Relaxed structures: Sc4InBiO

In Sc4InBiO, one Sc atom in 16 (site 1 of 3) was replaced by Mo, Sb or Ta. All runs used one cell of 28 atoms, in which the atoms and the lattice relaxed.

Sc4InBiO (P21/m), relaxed in r2SCAN:
{"group": "P2_1/m", "cell": {"a": 6.08, "b": 6.083, "c": 8.38, "beta": 111.27}, "sites": [["Bi", "2e", 0.3948, 0.75, 0.7898], ["In", "2e", 0.1085, 0.75, 0.2169], ["O", "2e", 0.2508, 0.25, 0.5015], ["Sc", "2c", 0, 0, 0.5], ["Sc", "2d", 0.5, 0, 0.5], ["Sc", "2e", 0.0824, 0.25, 0.1647], ["Sc", "2e", 0.4111, 0.25, 0.8225]]}

Sc4InBiO (P21/m), relaxed in PBEsol:
{"group": "P2_1/m", "cell": {"a": 6.084, "b": 6.089, "c": 8.15, "beta": 111.91}, "sites": [["Bi", "2e", 0.3971, 0.75, 0.7942], ["In", "2e", 0.1068, 0.75, 0.2135], ["O", "2e", 0.2487, 0.25, 0.4973], ["Sc", "2c", 0, 0, 0.5], ["Sc", "2d", 0.5, 0, 0.5], ["Sc", "2e", 0.0909, 0.25, 0.1817], ["Sc", "2e", 0.405, 0.25, 0.8102]]}

Mo substituting for Sc (site 1 of 3) in Sc4InBiO (P21/m), 1 in 16, spin-polarized, relaxed in r2SCAN:
28
Lattice="3.0299 -7.9666 0 6.017 -0.0169 6.0087 -6.017 0.0169 6.0087" pbc="T T T"
In 3.02 -6.213 1.611
Sc 0.008 -1.188 1.552
Sc 1.544 -3.967 3.006
Sc 4.529 -3.972 3.024
Mo 2.928 -6.912 4.507
Bi 5.871 -6.31 4.507
Bi 0.099 -6.17 4.507
O 3.038 -3.507 4.507
In -0.026 -1.799 4.507
Sc 2.983 -1.373 4.507
Sc -2.888 -1.102 4.507
Sc -1.503 -4.01 6.028
Sc 1.544 -3.967 6.007
Sc 4.529 -3.972 5.989
Sc 7.519 -4.047 6.007
In 3.02 -6.213 7.402
Sc 0.018 -6.594 7.493
Sc 6.035 -6.611 7.529
O 0.014 -4.075 7.511
O 6.031 -4.092 7.51
Bi -3.002 -1.702 7.453
Sc 0.008 -1.188 7.461
Bi 3.015 -1.719 7.568
Sc 1.502 -4.03 9.015
Sc 4.514 -4.027 8.994
Sc 3.012 -6.661 10.515
O 3.01 -4.44 10.515
In 0.095 -1.72 10.515

Mo substituting for Sc (site 1 of 3) in Sc4InBiO (P21/m), 1 in 16, spin-polarized, relaxed in PBEsol:
28
Lattice="3.0088 -7.6868 0 5.9953 -0.0086 5.9962 -5.9953 0.0086 5.9962" pbc="T T T"
O 0.009 -3.836 1.503
Sc 0.012 -1.377 1.507
In 3.001 -6.061 1.6
Sc -1.474 -3.864 2.999
Sc 1.527 -3.862 3.034
Sc 4.477 -3.863 3.023
Mo 2.97 -6.448 4.497
Bi 0.087 -6.099 4.497
Bi 5.89 -6.075 4.497
O 3.011 -3.344 4.497
In -0.019 -1.582 4.497
Sc -2.967 -1.351 4.497
Sc 2.986 -1.293 4.497
Sc -1.474 -3.864 5.995
Sc 1.527 -3.862 5.96
Sc 4.477 -3.863 5.971
Sc 7.489 -3.896 6.002
In 3.001 -6.061 7.395
Sc -0.001 -6.311 7.482
Sc 5.994 -6.32 7.509
O 0.009 -3.836 7.492
Bi -2.989 -1.624 7.466
Bi 3.006 -1.633 7.524
Sc 0.012 -1.377 7.487
Sc 1.493 -3.887 8.989
Sc 3.009 -6.378 10.493
O 3.005 -4.004 10.493
In 0.047 -1.654 10.493

Sb substituting for Sc (site 1 of 3) in Sc4InBiO (P21/m), 1 in 16, relaxed in r2SCAN:
28
Lattice="3.1327 -7.6736 0 6.2162 -0.0201 6.1442 -6.2162 0.0201 6.1442" pbc="T T T"
In 3.124 -6.031 1.488
O 0.014 -3.784 1.529
Sc 0.013 -1.41 1.483
Sc 1.559 -3.9 3.11
Sc 4.667 -3.923 3.093
Sc -1.514 -3.83 3.098
Sb 3.007 -6.563 4.608
Bi -0.169 -6.063 4.608
Bi 6.312 -6.033 4.608
O -3.104 -3.741 4.608
O 3.141 -3.451 4.608
In 0.036 -1.741 4.608
Sc -3.083 -1.39 4.608
Sc 3.204 -1.388 4.608
Sc 1.559 -3.9 6.107
Sc 4.667 -3.923 6.124
Sc -4.641 -3.809 6.144
Sc -1.514 -3.83 6.118
Sc 6.241 -6.251 7.685
Sc 0.024 -6.231 7.676
In 3.124 -6.031 7.728
O 0.014 -3.784 7.687
Bi -3.087 -1.57 7.672
Bi 3.129 -1.59 7.689
Sc 0.013 -1.41 7.733
Sc 1.575 -3.829 9.216
Sc 3.079 -6.324 10.752
In 0.034 -1.662 10.752

Sb substituting for Sc (site 1 of 3) in Sc4InBiO (P21/m), 1 in 16, relaxed in PBEsol:
28
Lattice="3.0805 -7.5684 0 6.1574 -0.0015 6.0956 -6.1574 0.0015 6.0956" pbc="T T T"
In 3.081 -5.956 1.476
O 0 -3.758 1.521
Sc 0.002 -1.416 1.482
Sc -1.521 -3.787 3.06
Sc 1.54 -3.841 3.079
Sc 4.607 -3.843 3.069
Sb 3.035 -6.454 4.572
Bi -0.133 -6.002 4.572
Bi 6.249 -5.946 4.572
O -3.082 -3.758 4.572
O 3.091 -3.408 4.572
In 0.009 -1.723 4.572
Sc -3.085 -1.421 4.572
Sc 3.125 -1.349 4.572
Sc -4.613 -3.77 6.1
Sc -1.521 -3.787 6.084
Sc 1.54 -3.841 6.064
Sc 4.607 -3.843 6.075
Sc 0.005 -6.129 7.617
Sc 6.163 -6.131 7.622
O 0 -3.758 7.622
Bi -3.074 -1.546 7.612
Bi 3.084 -1.548 7.627
In 3.081 -5.956 7.667
Sc 0.002 -1.416 7.661
Sc 1.544 -3.771 9.139
Sc 3.061 -6.175 10.667
In 0.013 -1.622 10.667

Ta substituting for Sc (site 1 of 3) in Sc4InBiO (P21/m), 1 in 16, relaxed in r2SCAN:
28
Lattice="3.0536 -7.6454 0 6.1105 0.0013 6.0981 -6.1105 -0.0013 6.0981" pbc="T T T"
O 0 -3.807 1.526
Sc 0 -1.371 1.541
In 3.055 -6.019 1.566
Sc 1.519 -3.851 3.081
Sc 4.572 -3.875 3.068
Sc -1.497 -3.826 3.071
Bi 0.016 -6.088 4.574
Ta 3.064 -6.142 4.574
Bi 6.102 -6.089 4.574
O 3.05 -3.655 4.574
In -0.017 -1.502 4.574
Sc -3.048 -1.402 4.574
Sc 3.022 -1.396 4.574
Sc 1.519 -3.851 6.066
Sc 4.572 -3.875 6.079
Sc -1.497 -3.826 6.076
Sc 7.623 -3.847 6.092
Sc 0 -6.253 7.617
Sc 6.111 -6.252 7.628
In 3.055 -6.019 7.581
O 0 -3.807 7.622
Bi -3.055 -1.614 7.616
Bi 3.055 -1.613 7.629
Sc 0 -1.371 7.606
Sc 1.513 -3.848 9.153
Sc 3.059 -6.325 10.672
O 3.059 -3.864 10.672
In 0.011 -1.648 10.672

Ta substituting for Sc (site 1 of 3) in Sc4InBiO (P21/m), 1 in 16, relaxed in PBEsol:
28
Lattice="3.036 -7.5175 0 6.0759 0.0015 6.0632 -6.0759 -0.0015 6.0632" pbc="T T T"
O -0.001 -3.738 1.517
Sc -0.001 -1.398 1.524
In 3.037 -5.93 1.558
Sc 4.55 -3.798 3.045
Sc -1.494 -3.769 3.051
Sc 1.507 -3.781 3.059
Bi 0.022 -6.006 4.547
Ta 3.045 -5.985 4.547
Bi 6.06 -5.998 4.547
O 3.035 -3.641 4.547
In -0.012 -1.461 4.547
Sc -3.034 -1.432 4.547
Sc 3.018 -1.411 4.547
Sc -1.494 -3.769 6.044
Sc 1.507 -3.781 6.036
Sc 4.55 -3.798 6.05
Sc 7.585 -3.783 6.06
In 3.037 -5.93 7.537
Sc -0.001 -6.106 7.577
Sc 6.074 -6.104 7.581
O -0.001 -3.738 7.578
Bi -3.039 -1.573 7.572
Bi 3.037 -1.571 7.586
Sc -0.001 -1.398 7.57
Sc 1.509 -3.785 9.097
Sc 3.041 -6.165 10.611
O 3.039 -3.787 10.611
In 0.007 -1.607 10.611
